Computed properties of ScZr3C (Pm-3m)

This crystal was derived from ScZr3O (Pm-3m) by replacing O by C.

How was it computed?
r2SCAN: meta-GGA DFT (our DFT code), gave the structure
HSE06: hybrid DFT (our DFT code), relaxed for itself

Computing times, on virtual CPUs of a shared AMD EPYC server
Method | k-points | One run
r2SCAN (our DFT code) | 8×8×8 | 23 s on 1 CPU
LAK (VASP) | 8×8×8 | not given
HSE06 (our DFT code) | 7×7×7 | 23 s on 4 CPUs
One run is the wall time to compute the 5-atom cell from scratch, at fixed geometry with those k-points, plus any analysis of its bands, orbitals and charges, which differs between methods.

The formation energy's elemental references include diamond-cubic C. The plasma energy is the unscreened one, from the bands' slopes on the Fermi surface, which was sampled on a fine grid of its own, and not on the k-mesh. It is not the plasmon's energy, which is shifted by transitions between bands. Among metals that have been measured, Drude fits to optical data mostly come within 10% of such values for simple and noble metals. They are up to about 40% lower for transition metals and their compounds, and lower still for strongly correlated ones. The product ρλ of resistivity and mean free path follows from the Fermi surface alone, which was sampled on a fine grid of its own, and not on the k-mesh. It assumes one mean free path λ for all electrons, and gives neither ρ nor λ by itself. The smaller it is, the less resistivity a thin film's or wire's surfaces add. As a guide to real films it is rough: among metals that have been measured, fits to resistivity against thickness match it for some, and are larger for most, at times tenfold. HSE06 tends to make a metal's bands too wide and its moments too large, so a GGA is often nearer to measurement.

Where are the atoms?
The crystal is cubic, Pm-3m (No. 221), with a = 4.640 Å. Its sites are C 1b (1/2, 1/2, 1/2); Sc 1a (0, 0, 0); Zr 3c (0, 1/2, 1/2).

What does the calculation predict?
Formation energy (eV/atom): r2SCAN gives −0.351, HSE06 gives −0.337
Volume per atom (Å³): r2SCAN gives 19.98, HSE06 gives 19.84
Drude plasma energy (mean over directions), in eV: r2SCAN gives 3.72
Resistivity times mean free path, ρλ (mean over directions), in 10⁻¹⁶ Ω m²: r2SCAN gives 11.9

It has no band gap in r2SCAN, and the states at the Fermi level are mainly Zr d and Sc d. It has none in HSE06 either.

What is known of its stability?
At 0 K, r2SCAN finds no imaginary vibration at the zone centre, though PBEsol in our DFT code finds an imaginary vibration in a supercell of 1080 atoms, which may only come from too few k-points.